Relaxed structures: LiNb13O33

Shear strain was applied to LiNb13O33 between [100] and [010]. The strain is the decrease of the right angle between them, in hundredths of a radian. Indices refer to the conventional cell of the ordered crystal (C2/m). Only the atoms relaxed in the strained cells.

LiNb13O33 (C2/m), unstable to distortion according to a learned potential, relaxed in HSE06:
{"group": "C2/m", "cell": {"a": 22.385, "b": 3.795, "c": 15.407, "beta": 91.8}, "sites": [["Li", "2d", 0, 0.5, 0.5], ["Nb", "2a", 0, 0, 0], ["Nb", "4i", 0.0707, 0, 0.228], ["Nb", "4i", 0.086, 0, 0.6745], ["Nb", "4i", 0.1359, 0, 0.4684], ["Nb", "4i", 0.1548, 0, 0.9033], ["Nb", "4i", 0.2081, 0.5, 0.6259], ["Nb", "4i", 0.2246, 0, 0.136], ["O", "2b", 0, 0.5, 0], ["O", "4i", 0.0115, 0, 0.7085], ["O", "4i", 0.0348, 0, 0.12], ["O", "4i", 0.0668, 0, 0.5436], ["O", "4i", 0.0708, 0.5, 0.2461], ["O", "4i", 0.0822, 0, 0.9515], ["O", "4i", 0.0999, 0, 0.3662], ["O", "4i", 0.1092, 0.5, 0.6627], ["O", "4i", 0.1274, 0, 0.7867], ["O", "4i", 0.152, 0.5, 0.4968], ["O", "4i", 0.1535, 0, 0.194], ["O", "4i", 0.1795, 0.5, 0.8998], ["O", "4i", 0.1812, 0, 0.611], ["O", "4i", 0.1948, 0, 0.0266], ["O", "4i", 0.2222, 0, 0.4304], ["O", "4i", 0.233, 0.5, 0.735], ["O", "4i", 0.2496, 0.5, 0.1371]]}

LiNb13O33 (C2/m), unstable to distortion according to a learned potential, relaxed in PBEsol:
{"group": "C2/m", "cell": {"a": 22.398, "b": 3.809, "c": 15.413, "beta": 91.89}, "sites": [["Li", "2d", 0, 0.5, 0.5], ["Nb", "2a", 0, 0, 0], ["Nb", "4i", 0.0703, 0, 0.2293], ["Nb", "4i", 0.0868, 0, 0.6753], ["Nb", "4i", 0.1357, 0, 0.4691], ["Nb", "4i", 0.1558, 0, 0.905], ["Nb", "4i", 0.2077, 0.5, 0.6249], ["Nb", "4i", 0.225, 0, 0.1378], ["O", "2b", 0, 0.5, 0], ["O", "4i", 0.0115, 0, 0.7091], ["O", "4i", 0.0346, 0, 0.1201], ["O", "4i", 0.0664, 0, 0.5434], ["O", "4i", 0.0712, 0.5, 0.2471], ["O", "4i", 0.0823, 0, 0.9516], ["O", "4i", 0.0995, 0, 0.3657], ["O", "4i", 0.1096, 0.5, 0.6617], ["O", "4i", 0.1286, 0, 0.7862], ["O", "4i", 0.1522, 0.5, 0.4971], ["O", "4i", 0.1534, 0, 0.1945], ["O", "4i", 0.1797, 0.5, 0.8995], ["O", "4i", 0.181, 0, 0.6106], ["O", "4i", 0.1957, 0, 0.0259], ["O", "4i", 0.2223, 0, 0.4314], ["O", "4i", 0.2327, 0.5, 0.7355], ["O", "4i", 0.2493, 0.5, 0.1379]]}

LiNb13O33 (C2/m), unstable to distortion according to a learned potential, relaxed in r2SCAN:
{"group": "C2/m", "cell": {"a": 22.475, "b": 3.811, "c": 15.456, "beta": 91.86}, "sites": [["Li", "2d", 0, 0.5, 0.5], ["Nb", "2a", 0, 0, 0], ["Nb", "4i", 0.0704, 0, 0.2286], ["Nb", "4i", 0.0864, 0, 0.6753], ["Nb", "4i", 0.1355, 0, 0.4687], ["Nb", "4i", 0.1552, 0, 0.9044], ["Nb", "4i", 0.2082, 0.5, 0.6254], ["Nb", "4i", 0.2246, 0, 0.1371], ["O", "2b", 0, 0.5, 0], ["O", "4i", 0.0115, 0, 0.7093], ["O", "4i", 0.0348, 0, 0.1199], ["O", "4i", 0.0665, 0, 0.5435], ["O", "4i", 0.071, 0.5, 0.2467], ["O", "4i", 0.0822, 0, 0.9515], ["O", "4i", 0.0993, 0, 0.3659], ["O", "4i", 0.1093, 0.5, 0.6622], ["O", "4i", 0.1283, 0, 0.7864], ["O", "4i", 0.152, 0.5, 0.4969], ["O", "4i", 0.1535, 0, 0.1945], ["O", "4i", 0.1795, 0.5, 0.8999], ["O", "4i", 0.1812, 0, 0.6108], ["O", "4i", 0.1952, 0, 0.0262], ["O", "4i", 0.2221, 0, 0.4307], ["O", "4i", 0.2326, 0.5, 0.7355], ["O", "4i", 0.2493, 0.5, 0.1376]]}

LiNb13O33 (C2/m), unstable to distortion according to a learned potential, relaxed in r2SCAN+D3(BJ):
{"group": "C2/m", "cell": {"a": 22.424, "b": 3.804, "c": 15.426, "beta": 91.9}, "sites": [["Li", "2d", 0, 0.5, 0.5], ["Nb", "2a", 0, 0, 0], ["Nb", "4i", 0.0705, 0, 0.2288], ["Nb", "4i", 0.0863, 0, 0.6751], ["Nb", "4i", 0.1353, 0, 0.4687], ["Nb", "4i", 0.1552, 0, 0.9044], ["Nb", "4i", 0.2081, 0.5, 0.6252], ["Nb", "4i", 0.2247, 0, 0.1372], ["O", "2b", 0, 0.5, 0], ["O", "4i", 0.0114, 0, 0.7095], ["O", "4i", 0.0349, 0, 0.1198], ["O", "4i", 0.066, 0, 0.5432], ["O", "4i", 0.071, 0.5, 0.247], ["O", "4i", 0.0821, 0, 0.9513], ["O", "4i", 0.099, 0, 0.3658], ["O", "4i", 0.1092, 0.5, 0.6618], ["O", "4i", 0.1285, 0, 0.7861], ["O", "4i", 0.152, 0.5, 0.4968], ["O", "4i", 0.1536, 0, 0.1949], ["O", "4i", 0.1795, 0.5, 0.8998], ["O", "4i", 0.1811, 0, 0.6105], ["O", "4i", 0.1954, 0, 0.026], ["O", "4i", 0.2219, 0, 0.4308], ["O", "4i", 0.2324, 0.5, 0.7355], ["O", "4i", 0.2493, 0.5, 0.1378]]}

LiNb13O33 (C2/m), +0.75% shear strain between [100] and [010], relaxed in HSE06 (doubtful: the cells may differ in a second way, such as a distortion that only some of them made, so their differences needn't come from the stated change):
{"group": "P-1", "cell": {"a": 3.796, "b": 11.338, "c": 15.407, "alpha": 91.78, "beta": 90.01, "gamma": 99.21}, "sites": [["Li", "1f", 0.5, 0, 0.5], ["Nb", "1a", 0, 0, 0], ["Nb", "2i", 0.0477, 0.1412, 0.2281], ["Nb", "2i", 0.0876, 0.1722, 0.6747], ["Nb", "2i", 0.1385, 0.2716, 0.4684], ["Nb", "2i", 0.1562, 0.3097, 0.9034], ["Nb", "2i", 0.2266, 0.449, 0.1362], ["Nb", "2i", 0.2922, 0.5837, 0.3743], ["O", "1d", 0.5, 0, 0], ["O", "2i", 0.01, 0.023, 0.7086], ["O", "2i", 0.0312, 0.0696, 0.1199], ["O", "2i", 0.0773, 0.1335, 0.5436], ["O", "2i", 0.0813, 0.1646, 0.9515], ["O", "2i", 0.1006, 0.1997, 0.3661], ["O", "2i", 0.1333, 0.2549, 0.7867], ["O", "2i", 0.1531, 0.3068, 0.1939], ["O", "2i", 0.182, 0.3623, 0.6109], ["O", "2i", 0.1984, 0.3899, 0.0266], ["O", "2i", 0.2244, 0.4444, 0.4304], ["O", "2i", 0.2493, 0.5009, 0.8628], ["O", "2i", 0.2682, 0.5341, 0.2651], ["O", "2i", 0.3187, 0.641, 0.1002], ["O", "2i", 0.3447, 0.696, 0.5033], ["O", "2i", 0.3869, 0.7815, 0.3374], ["O", "2i", 0.4311, 0.8584, 0.7537]]}

LiNb13O33 (C2/m), +0.75% shear strain between [100] and [010], relaxed in r2SCAN (doubtful: the cells may differ in a second way, such as a distortion that only some of them made, so their differences needn't come from the stated change):
{"group": "P-1", "cell": {"a": 3.811, "b": 11.384, "c": 15.458, "alpha": 91.82, "beta": 90.01, "gamma": 99.2}, "sites": [["Li", "1f", 0.5, 0, 0.5], ["Nb", "1a", 0, 0, 0], ["Nb", "2i", 0.0529, 0.1408, 0.2286], ["Nb", "2i", 0.0881, 0.1728, 0.6753], ["Nb", "2i", 0.1379, 0.2711, 0.4686], ["Nb", "2i", 0.1565, 0.3105, 0.9044], ["Nb", "2i", 0.2265, 0.4492, 0.1371], ["Nb", "2i", 0.2923, 0.5837, 0.3746], ["O", "1d", 0.5, 0, 0], ["O", "2i", 0.0105, 0.023, 0.7092], ["O", "2i", 0.0321, 0.0696, 0.1198], ["O", "2i", 0.0767, 0.1331, 0.5435], ["O", "2i", 0.0812, 0.1643, 0.9514], ["O", "2i", 0.0998, 0.1988, 0.3658], ["O", "2i", 0.1341, 0.2565, 0.7864], ["O", "2i", 0.1529, 0.3068, 0.1945], ["O", "2i", 0.182, 0.3623, 0.6108], ["O", "2i", 0.1989, 0.3906, 0.0261], ["O", "2i", 0.2242, 0.4442, 0.4309], ["O", "2i", 0.2496, 0.5015, 0.8624], ["O", "2i", 0.2685, 0.5346, 0.2646], ["O", "2i", 0.3186, 0.6409, 0.1002], ["O", "2i", 0.3449, 0.6959, 0.5031], ["O", "2i", 0.3869, 0.7813, 0.3378], ["O", "2i", 0.4315, 0.8581, 0.7533]]}

LiNb13O33 (C2/m), +0.75% shear strain between [100] and [010], relaxed in r2SCAN+D3(BJ) (doubtful: the cells may differ in a second way, such as a distortion that only some of them made, so their differences needn't come from the stated change):
{"group": "P-1", "cell": {"a": 3.804, "b": 11.358, "c": 15.428, "alpha": 91.86, "beta": 90.01, "gamma": 99.21}, "sites": [["Li", "1f", 0.5, 0, 0.5], ["Nb", "1a", 0, 0, 0], ["Nb", "2i", 0.0552, 0.1409, 0.2288], ["Nb", "2i", 0.0886, 0.1726, 0.6752], ["Nb", "2i", 0.1379, 0.2705, 0.4687], ["Nb", "2i", 0.1567, 0.3105, 0.9044], ["Nb", "2i", 0.2264, 0.4493, 0.1373], ["Nb", "2i", 0.292, 0.5837, 0.3748], ["O", "1d", 0.5, 0, 0], ["O", "2i", 0.0108, 0.0228, 0.7095], ["O", "2i", 0.0326, 0.07, 0.1198], ["O", "2i", 0.0767, 0.132, 0.5433], ["O", "2i", 0.0811, 0.1641, 0.9511], ["O", "2i", 0.0995, 0.1981, 0.3658], ["O", "2i", 0.1345, 0.2568, 0.7861], ["O", "2i", 0.1529, 0.3073, 0.1951], ["O", "2i", 0.1821, 0.3621, 0.6105], ["O", "2i", 0.1988, 0.3903, 0.0261], ["O", "2i", 0.2241, 0.4439, 0.4309], ["O", "2i", 0.2497, 0.5014, 0.8622], ["O", "2i", 0.2686, 0.5351, 0.2645], ["O", "2i", 0.3185, 0.6409, 0.1002], ["O", "2i", 0.3448, 0.6961, 0.5032], ["O", "2i", 0.3866, 0.7815, 0.3381], ["O", "2i", 0.4313, 0.8576, 0.7529]]}

LiNb13O33 (C2/m), +1.5% shear strain between [100] and [010], relaxed in HSE06 (doubtful: the cells may differ in a second way, such as a distortion that only some of them made, so their differences needn't come from the stated change):
{"group": "P-1", "cell": {"a": 3.796, "b": 11.324, "c": 15.407, "alpha": 91.78, "beta": 90.03, "gamma": 98.79}, "sites": [["Li", "1f", 0.5, 0, 0.5], ["Nb", "1a", 0, 0, 0], ["Nb", "2i", 0.0482, 0.1413, 0.2281], ["Nb", "2i", 0.0911, 0.1721, 0.6747], ["Nb", "2i", 0.1413, 0.2716, 0.4684], ["Nb", "2i", 0.1582, 0.3097, 0.9034], ["Nb", "2i", 0.2274, 0.449, 0.1362], ["Nb", "2i", 0.2917, 0.5836, 0.3742], ["O", "1d", 0.5, 0, 0], ["O", "2i", 0.0109, 0.0231, 0.7087], ["O", "2i", 0.0313, 0.0695, 0.12], ["O", "2i", 0.0807, 0.1646, 0.9515], ["O", "2i", 0.0885, 0.1334, 0.5437], ["O", "2i", 0.1019, 0.1995, 0.3662], ["O", "2i", 0.1398, 0.2548, 0.7867], ["O", "2i", 0.1519, 0.3068, 0.1939], ["O", "2i", 0.1837, 0.3623, 0.6109], ["O", "2i", 0.2018, 0.3898, 0.0265], ["O", "2i", 0.2265, 0.4443, 0.4304], ["O", "2i", 0.2489, 0.5009, 0.8628], ["O", "2i", 0.2686, 0.534, 0.2651], ["O", "2i", 0.3163, 0.641, 0.1003], ["O", "2i", 0.341, 0.6961, 0.5032], ["O", "2i", 0.3818, 0.7814, 0.3374], ["O", "2i", 0.4311, 0.8582, 0.7536]]}

LiNb13O33 (C2/m), +1.5% shear strain between [100] and [010], relaxed in PBEsol (doubtful: the cells may differ in a second way, such as a distortion that only some of them made, so their differences needn't come from the stated change):
{"group": "P-1", "cell": {"a": 3.809, "b": 11.332, "c": 15.413, "alpha": 91.86, "beta": 90.03, "gamma": 98.81}, "sites": [["Li", "1f", 0.5, 0, 0.5], ["Nb", "1a", 0, 0, 0], ["Nb", "2i", 0.0573, 0.1404, 0.2293], ["Nb", "2i", 0.0924, 0.1737, 0.6753], ["Nb", "2i", 0.141, 0.2713, 0.4691], ["Nb", "2i", 0.1588, 0.3115, 0.905], ["Nb", "2i", 0.2274, 0.4499, 0.1378], ["Nb", "2i", 0.2922, 0.5846, 0.3751], ["O", "1d", 0.5, 0, 0], ["O", "2i", 0.0115, 0.023, 0.7092], ["O", "2i", 0.0326, 0.0691, 0.1201], ["O", "2i", 0.0806, 0.1646, 0.9516], ["O", "2i", 0.0893, 0.1327, 0.5434], ["O", "2i", 0.1012, 0.1989, 0.3657], ["O", "2i", 0.1416, 0.2569, 0.7862], ["O", "2i", 0.1515, 0.3067, 0.1944], ["O", "2i", 0.1837, 0.3621, 0.6106], ["O", "2i", 0.2031, 0.3914, 0.0258], ["O", "2i", 0.227, 0.4445, 0.4315], ["O", "2i", 0.2493, 0.5014, 0.862], ["O", "2i", 0.2689, 0.5344, 0.2646], ["O", "2i", 0.316, 0.6406, 0.1006], ["O", "2i", 0.3408, 0.6957, 0.5029], ["O", "2i", 0.3813, 0.7807, 0.3383], ["O", "2i", 0.4311, 0.8575, 0.7527]]}

LiNb13O33 (C2/m), +1.5% shear strain between [100] and [010], relaxed in r2SCAN (doubtful: the cells may differ in a second way, such as a distortion that only some of them made, so their differences needn't come from the stated change):
{"group": "P-1", "cell": {"a": 3.811, "b": 11.371, "c": 15.458, "alpha": 91.82, "beta": 90.03, "gamma": 98.79}, "sites": [["Li", "1f", 0.5, 0, 0.5], ["Nb", "1a", 0, 0, 0], ["Nb", "2i", 0.0525, 0.1408, 0.2287], ["Nb", "2i", 0.0914, 0.1728, 0.6753], ["Nb", "2i", 0.1405, 0.271, 0.4687], ["Nb", "2i", 0.1584, 0.3105, 0.9044], ["Nb", "2i", 0.2274, 0.4491, 0.1371], ["Nb", "2i", 0.292, 0.5837, 0.3746], ["O", "1d", 0.5, 0, 0], ["O", "2i", 0.0112, 0.023, 0.7092], ["O", "2i", 0.032, 0.0696, 0.1199], ["O", "2i", 0.0805, 0.1644, 0.9515], ["O", "2i", 0.0875, 0.133, 0.5436], ["O", "2i", 0.101, 0.1987, 0.3659], ["O", "2i", 0.1404, 0.2564, 0.7864], ["O", "2i", 0.1517, 0.3068, 0.1944], ["O", "2i", 0.1835, 0.3624, 0.6108], ["O", "2i", 0.2023, 0.3905, 0.0261], ["O", "2i", 0.2263, 0.4441, 0.4308], ["O", "2i", 0.2492, 0.5015, 0.8624], ["O", "2i", 0.2691, 0.5346, 0.2646], ["O", "2i", 0.3163, 0.6409, 0.1002], ["O", "2i", 0.3415, 0.6959, 0.5031], ["O", "2i", 0.382, 0.7811, 0.3378], ["O", "2i", 0.4316, 0.858, 0.7532]]}

LiNb13O33 (C2/m), +1.5% shear strain between [100] and [010], relaxed in r2SCAN+D3(BJ) (doubtful: the cells may differ in a second way, such as a distortion that only some of them made, so their differences needn't come from the stated change):
{"group": "P-1", "cell": {"a": 3.804, "b": 11.345, "c": 15.428, "alpha": 91.86, "beta": 90.03, "gamma": 98.79}, "sites": [["Li", "1f", 0.5, 0, 0.5], ["Nb", "1a", 0, 0, 0], ["Nb", "2i", 0.0542, 0.141, 0.2289], ["Nb", "2i", 0.0919, 0.1726, 0.6752], ["Nb", "2i", 0.1405, 0.2705, 0.4687], ["Nb", "2i", 0.1586, 0.3105, 0.9044], ["Nb", "2i", 0.2275, 0.4492, 0.1372], ["Nb", "2i", 0.2919, 0.5837, 0.3748], ["O", "1d", 0.5, 0, 0], ["O", "2i", 0.0113, 0.0228, 0.7095], ["O", "2i", 0.0324, 0.0699, 0.1198], ["O", "2i", 0.0803, 0.1642, 0.9512], ["O", "2i", 0.0875, 0.132, 0.5433], ["O", "2i", 0.1004, 0.198, 0.3658], ["O", "2i", 0.1408, 0.2568, 0.7861], ["O", "2i", 0.1522, 0.3073, 0.1951], ["O", "2i", 0.1836, 0.3622, 0.6105], ["O", "2i", 0.2023, 0.3902, 0.0261], ["O", "2i", 0.2262, 0.4438, 0.4309], ["O", "2i", 0.2492, 0.5015, 0.8623], ["O", "2i", 0.2692, 0.535, 0.2645], ["O", "2i", 0.3162, 0.6408, 0.1003], ["O", "2i", 0.3414, 0.6961, 0.5031], ["O", "2i", 0.3819, 0.7813, 0.3381], ["O", "2i", 0.4317, 0.8576, 0.7528]]}

LiNb13O33 (C2/m), +2.25% shear strain between [100] and [010], relaxed in HSE06 (doubtful: the cells may differ in a second way, such as a distortion that only some of them made, so their differences needn't come from the stated change):
{"group": "P-1", "cell": {"a": 3.796, "b": 11.31, "c": 15.407, "alpha": 91.78, "beta": 90.04, "gamma": 98.37}, "sites": [["Li", "1f", 0.5, 0, 0.5], ["Nb", "1a", 0, 0, 0], ["Nb", "2i", 0.0478, 0.1413, 0.2281], ["Nb", "2i", 0.0946, 0.1721, 0.6747], ["Nb", "2i", 0.144, 0.2716, 0.4685], ["Nb", "2i", 0.1601, 0.3097, 0.9034], ["Nb", "2i", 0.2282, 0.4489, 0.1362], ["Nb", "2i", 0.2914, 0.5836, 0.3742], ["O", "1d", 0.5, 0, 0], ["O", "2i", 0.0118, 0.0231, 0.7087], ["O", "2i", 0.0312, 0.0694, 0.12], ["O", "2i", 0.0801, 0.1646, 0.9515], ["O", "2i", 0.0992, 0.1334, 0.5437], ["O", "2i", 0.1031, 0.1994, 0.3663], ["O", "2i", 0.1459, 0.2547, 0.7868], ["O", "2i", 0.1505, 0.3068, 0.1939], ["O", "2i", 0.1853, 0.3624, 0.6109], ["O", "2i", 0.2052, 0.3897, 0.0265], ["O", "2i", 0.2285, 0.4442, 0.4304], ["O", "2i", 0.2485, 0.5009, 0.8628], ["O", "2i", 0.2692, 0.5339, 0.2651], ["O", "2i", 0.3139, 0.641, 0.1003], ["O", "2i", 0.3375, 0.6961, 0.5032], ["O", "2i", 0.3769, 0.7812, 0.3373], ["O", "2i", 0.4313, 0.858, 0.7536]]}

LiNb13O33 (C2/m), +2.25% shear strain between [100] and [010], relaxed in PBEsol (doubtful: the cells may differ in a second way, such as a distortion that only some of them made, so their differences needn't come from the stated change):
{"group": "P-1", "cell": {"a": 3.809, "b": 11.318, "c": 15.413, "alpha": 91.86, "beta": 90.04, "gamma": 98.4}, "sites": [["Li", "1f", 0.5, 0, 0.5], ["Nb", "1a", 0, 0, 0], ["Nb", "2i", 0.0566, 0.1405, 0.2294], ["Nb", "2i", 0.0958, 0.1737, 0.6753], ["Nb", "2i", 0.1436, 0.2713, 0.4691], ["Nb", "2i", 0.1606, 0.3115, 0.9051], ["Nb", "2i", 0.2283, 0.4498, 0.1378], ["Nb", "2i", 0.2919, 0.5846, 0.3751], ["O", "1d", 0.5, 0, 0], ["O", "2i", 0.0122, 0.0229, 0.709], ["O", "2i", 0.0324, 0.069, 0.1201], ["O", "2i", 0.0799, 0.1646, 0.9517], ["O", "2i", 0.1004, 0.1328, 0.5435], ["O", "2i", 0.1022, 0.1988, 0.3658], ["O", "2i", 0.1479, 0.2566, 0.7863], ["O", "2i", 0.1504, 0.3068, 0.1946], ["O", "2i", 0.1851, 0.3621, 0.6106], ["O", "2i", 0.2066, 0.3911, 0.0259], ["O", "2i", 0.2291, 0.4443, 0.4313], ["O", "2i", 0.2488, 0.5014, 0.8622], ["O", "2i", 0.2697, 0.5345, 0.2645], ["O", "2i", 0.3137, 0.6405, 0.1006], ["O", "2i", 0.3374, 0.6955, 0.5028], ["O", "2i", 0.3764, 0.7804, 0.3383], ["O", "2i", 0.4314, 0.8574, 0.7528]]}

LiNb13O33 (C2/m), +2.25% shear strain between [100] and [010], relaxed in r2SCAN (doubtful: the cells may differ in a second way, such as a distortion that only some of them made, so their differences needn't come from the stated change):
{"group": "P-1", "cell": {"a": 3.811, "b": 11.357, "c": 15.458, "alpha": 91.82, "beta": 90.04, "gamma": 98.37}, "sites": [["Li", "1f", 0.5, 0, 0.5], ["Nb", "1a", 0, 0, 0], ["Nb", "2i", 0.0518, 0.1408, 0.2287], ["Nb", "2i", 0.0948, 0.1729, 0.6753], ["Nb", "2i", 0.1431, 0.271, 0.4687], ["Nb", "2i", 0.1602, 0.3104, 0.9045], ["Nb", "2i", 0.2282, 0.4491, 0.1371], ["Nb", "2i", 0.2919, 0.5836, 0.3746], ["O", "1d", 0.5, 0, 0], ["O", "2i", 0.0119, 0.023, 0.7091], ["O", "2i", 0.0319, 0.0695, 0.1199], ["O", "2i", 0.0798, 0.1643, 0.9514], ["O", "2i", 0.098, 0.1329, 0.5437], ["O", "2i", 0.102, 0.1987, 0.366], ["O", "2i", 0.1464, 0.2563, 0.7865], ["O", "2i", 0.1502, 0.3068, 0.1944], ["O", "2i", 0.1848, 0.3624, 0.6108], ["O", "2i", 0.2057, 0.3902, 0.0262], ["O", "2i", 0.2283, 0.4441, 0.4309], ["O", "2i", 0.2487, 0.5015, 0.8626], ["O", "2i", 0.2699, 0.5344, 0.2646], ["O", "2i", 0.3139, 0.6408, 0.1002], ["O", "2i", 0.3382, 0.6959, 0.503], ["O", "2i", 0.3773, 0.7809, 0.3378], ["O", "2i", 0.432, 0.8578, 0.7532]]}

LiNb13O33 (C2/m), +2.25% shear strain between [100] and [010], relaxed in r2SCAN+D3(BJ) (doubtful: the cells may differ in a second way, such as a distortion that only some of them made, so their differences needn't come from the stated change):
{"group": "P-1", "cell": {"a": 3.804, "b": 11.331, "c": 15.428, "alpha": 91.86, "beta": 90.04, "gamma": 98.37}, "sites": [["Li", "1f", 0.5, 0, 0.5], ["Nb", "1a", 0, 0, 0], ["Nb", "2i", 0.0534, 0.1409, 0.2289], ["Nb", "2i", 0.0953, 0.1726, 0.6752], ["Nb", "2i", 0.1431, 0.2704, 0.4687], ["Nb", "2i", 0.1605, 0.3105, 0.9044], ["Nb", "2i", 0.2284, 0.4492, 0.1373], ["Nb", "2i", 0.2917, 0.5836, 0.3748], ["O", "1d", 0.5, 0, 0], ["O", "2i", 0.0119, 0.0228, 0.7094], ["O", "2i", 0.0322, 0.0699, 0.1198], ["O", "2i", 0.0796, 0.1642, 0.9512], ["O", "2i", 0.098, 0.1319, 0.5434], ["O", "2i", 0.1015, 0.1979, 0.3659], ["O", "2i", 0.1469, 0.2565, 0.7862], ["O", "2i", 0.1507, 0.3072, 0.1951], ["O", "2i", 0.1849, 0.3622, 0.6105], ["O", "2i", 0.2058, 0.3902, 0.0261], ["O", "2i", 0.2282, 0.4437, 0.4309], ["O", "2i", 0.2487, 0.5014, 0.8623], ["O", "2i", 0.2699, 0.5349, 0.2645], ["O", "2i", 0.3139, 0.6408, 0.1003], ["O", "2i", 0.3381, 0.6961, 0.5031], ["O", "2i", 0.3771, 0.7812, 0.3381], ["O", "2i", 0.432, 0.8575, 0.7529]]}
